Crystal record: FeCo2PtN (P4/mmm)

The starting structure is a calculated one from the Alexandria database (agm001617626).

PBEsol: plane-wave DFT (VASP), gave the structure
HSE06: hybrid DFT (VASP), at the PBEsol geometry
SevenNet-0: machine-learned potential, relaxed for itself

Computing times, on virtual CPUs of a shared AMD EPYC server
Method | k-points | One run
PBEsol (VASP) | 10×10×10 | not given
r2SCAN-L (VASP) | 10×10×10 | not given
TPSS (Quantum ESPRESSO) | 10×10×10 | 11 min on 16 CPUs
HSE12 (VASP) | 5×5×5 | not given
HSE06 (VASP) | 8×8×8 | not given
SevenNet-0 | n/a | under 1 s on 1 CPU
One run is the wall time to compute the 5-atom cell from scratch, at fixed geometry with those k-points, plus any analysis of its bands, orbitals and charges, which differs between methods. HSE06 (VASP) takes its exact exchange from every second k-point along each axis.

The anisotropy is the energy with the spins across an axis, as a mean over such directions, less that with them along it. Here that axis is the crystal's main axis of symmetry. It is the spin-orbit part alone, with no dipolar or shape energy, for a perfectly ordered crystal at 0 K, from the magnetic force theorem on a finer k-mesh than the one listed (in the first method, 17×17×17). In tests on 17 metals, PBEsol gave the measured sign for 16, but came within a factor of two for only 10. HSE06 tends to make a metal's bands too wide and its moments too large, so a GGA is often nearer to measurement. Bulk FeCo2PtN was computed with parallel spins. At its relaxed geometry under PBEsol, one antiparallel start ends about 120 meV per magnetic atom higher, and no other order was tried.

Property | Method and value
Formation energy (eV/atom) | PBEsol gives −0.166, SevenNet-0 gives −0.058
Spin moment per atom (μB) | PBEsol gives 1.18, HSE06 gives 1.41
Volume per atom (Å³) | PBEsol gives 10.68, SevenNet-0 gives 10.73
Magnetocrystalline anisotropy (positive for an easy axis), in meV/atom | PBEsol gives −0.055

It has no band gap in PBEsol, and the states at the Fermi level are mainly Co d and Fe d. It has none in HSE06 either.

At 0 K, PBEsol finds no imaginary vibration at the zone centre.

{"space_group": "P4/mmm (No. 123)", "abc_angstrom": [3.739, 3.739, 3.819], "angles": [90, 90, 90], "sites": [["N", "1b", 0, 0, 0.5], ["Fe", "1a", 0, 0, 0], ["Co", "2e", 0, 0.5, 0.5], ["Pt", "1c", 0.5, 0.5, 0]]}